Relaxed structures: HfSSe

Hydrostatic pressure was applied to HfSSe. The atoms and the lattice relaxed at each pressure.

HfSSe (P3m1), at 0.5 GPa, relaxed in PBE+D3(BJ) (VASP):
{"group": "P3m1", "cell": {"a": 3.647, "c": 5.871}, "sites": [["Hf", "1c", "2/3", "1/3", 0.013], ["S", "1a", 0, 0, 0.2522], ["Se", "1b", "1/3", "2/3", 0.7348]]}

HfSSe (P3m1), at 1 GPa, relaxed in PBE+D3(BJ) (VASP):
{"group": "P3m1", "cell": {"a": 3.638, "c": 5.825}, "sites": [["Hf", "1c", "2/3", "1/3", 0.013], ["S", "1a", 0, 0, 0.2545], ["Se", "1b", "1/3", "2/3", 0.7325]]}

HfSSe (P3m1), at 2 GPa, relaxed in PBE+D3(BJ) (VASP):
{"group": "P3m1", "cell": {"a": 3.621, "c": 5.752}, "sites": [["Hf", "1c", "2/3", "1/3", 0.013], ["S", "1a", 0, 0, 0.2583], ["Se", "1b", "1/3", "2/3", 0.7287]]}
